Relaxed structures: ZrAuIn

Biaxial strain was applied to ZrAuIn in the (111) plane. Positive strain is tensile. The atoms and the rest of the lattice relaxed, so that the only stress is the imposed one.

ZrAuIn (F-43m), relaxed in vdW-DF3-opt2 (Quantum ESPRESSO):
{"group": "F-43m", "cell": {"a": 6.456}, "sites": [["Au", "4d", 0.25, 0.25, 0.75], ["In", "4b", 0, 0, 0.5], ["Zr", "4a", 0, 0, 0]]}

ZrAuIn (F-43m), -0.75% biaxial strain in the (111) plane, relaxed in r2SCAN (VASP):
{"group": "R3m", "cell": {"a": 4.541, "c": 11.269}, "sites": [["Au", "3a", 0, 0, 0.25], ["In", "3a", 0, 0, 0.4991], ["Zr", "3a", 0, 0, 0.0008]]}

ZrAuIn (F-43m), -0.75% biaxial strain in the (111) plane, relaxed in PBEsol (Quantum ESPRESSO):
{"group": "R3m", "cell": {"a": 4.501, "c": 11.173}, "sites": [["Au", "3a", 0, 0, 0.75], ["In", "3a", 0, 0, 0.501], ["Zr", "3a", 0, 0, 0.9991]]}

ZrAuIn (F-43m), -0.75% biaxial strain in the (111) plane, relaxed in LDA (GPAW):
{"group": "R3m", "cell": {"a": 4.463, "c": 11.079}, "sites": [["Au", "3a", 0, 0, 0.75], ["In", "3a", 0, 0, 0.501], ["Zr", "3a", 0, 0, 0.999]]}

ZrAuIn (F-43m), -0.75% biaxial strain in the (111) plane, relaxed in vdW-DF3-opt2 (Quantum ESPRESSO):
{"group": "R3m", "cell": {"a": 4.53, "c": 11.248}, "sites": [["Au", "3a", 0, 0, 0.75], ["In", "3a", 0, 0, 0.501], ["Zr", "3a", 0, 0, 0.999]]}

ZrAuIn (F-43m), -1.5% biaxial strain in the (111) plane, relaxed in r2SCAN (VASP):
{"group": "R3m", "cell": {"a": 4.506, "c": 11.334}, "sites": [["Au", "3a", 0, 0, 0.2501], ["In", "3a", 0, 0, 0.4983], ["Zr", "3a", 0, 0, 0.0017]]}

ZrAuIn (F-43m), -1.5% biaxial strain in the (111) plane, relaxed in PBEsol (Quantum ESPRESSO):
{"group": "R3m", "cell": {"a": 4.467, "c": 11.24}, "sites": [["Au", "3a", 0, 0, 0.25], ["In", "3a", 0, 0, 0.4981], ["Zr", "3a", 0, 0, 0.0018]]}

ZrAuIn (F-43m), -1.5% biaxial strain in the (111) plane, relaxed in LDA (GPAW):
{"group": "R3m", "cell": {"a": 4.429, "c": 11.147}, "sites": [["Au", "3a", 0, 0, 0.7499], ["In", "3a", 0, 0, 0.502], ["Zr", "3a", 0, 0, 0.9981]]}

ZrAuIn (F-43m), -1.5% biaxial strain in the (111) plane, relaxed in vdW-DF3-opt2 (Quantum ESPRESSO):
{"group": "R3m", "cell": {"a": 4.496, "c": 11.316}, "sites": [["Au", "3a", 0, 0, 0.25], ["In", "3a", 0, 0, 0.498], ["Zr", "3a", 0, 0, 0.0019]]}

ZrAuIn (F-43m), -2.25% biaxial strain in the (111) plane, relaxed in r2SCAN (VASP):
{"group": "R3m", "cell": {"a": 4.472, "c": 11.401}, "sites": [["Au", "3a", 0, 0, 0.2501], ["In", "3a", 0, 0, 0.4974], ["Zr", "3a", 0, 0, 0.0025]]}

ZrAuIn (F-43m), -2.25% biaxial strain in the (111) plane, relaxed in PBEsol (Quantum ESPRESSO):
{"group": "R3m", "cell": {"a": 4.433, "c": 11.309}, "sites": [["Au", "3a", 0, 0, 0.7499], ["In", "3a", 0, 0, 0.5028], ["Zr", "3a", 0, 0, 0.9972]]}

ZrAuIn (F-43m), -2.25% biaxial strain in the (111) plane, relaxed in LDA (GPAW):
{"group": "R3m", "cell": {"a": 4.395, "c": 11.217}, "sites": [["Au", "3a", 0, 0, 0.7499], ["In", "3a", 0, 0, 0.5029], ["Zr", "3a", 0, 0, 0.9972]]}

ZrAuIn (F-43m), -2.25% biaxial strain in the (111) plane, relaxed in vdW-DF3-opt2 (Quantum ESPRESSO):
{"group": "R3m", "cell": {"a": 4.462, "c": 11.387}, "sites": [["Au", "3a", 0, 0, 0.7499], ["In", "3a", 0, 0, 0.5029], ["Zr", "3a", 0, 0, 0.9971]]}

ZrAuIn (F-43m), -2.25% biaxial strain in the (111) plane, other dimensions held, relaxed in r2SCAN (VASP):
{"group": "R3m", "cell": {"a": 4.472, "c": 11.207}, "sites": [["Au", "3a", 0, 0, 0.25], ["In", "3a", 0, 0, 0.4984], ["Zr", "3a", 0, 0, 0.0015]]}

ZrAuIn (F-43m), -2.25% biaxial strain in the (111) plane, other dimensions held, relaxed in PBEsol (Quantum ESPRESSO):
{"group": "R3m", "cell": {"a": 4.433, "c": 11.108}, "sites": [["Au", "3a", 0, 0, 0.75], ["In", "3a", 0, 0, 0.5017], ["Zr", "3a", 0, 0, 0.9984]]}

ZrAuIn (F-43m), -2.25% biaxial strain in the (111) plane, other dimensions held, relaxed in LDA (GPAW):
{"group": "R3m", "cell": {"a": 4.395, "c": 11.014}, "sites": [["Au", "3a", 0, 0, 0.7499], ["In", "3a", 0, 0, 0.5017], ["Zr", "3a", 0, 0, 0.9983]]}

ZrAuIn (F-43m), -2.25% biaxial strain in the (111) plane, other dimensions held, relaxed in vdW-DF3-opt2 (Quantum ESPRESSO):
{"group": "R3m", "cell": {"a": 4.462, "c": 11.181}, "sites": [["Au", "3a", 0, 0, 0.75], ["In", "3a", 0, 0, 0.5017], ["Zr", "3a", 0, 0, 0.9983]]}
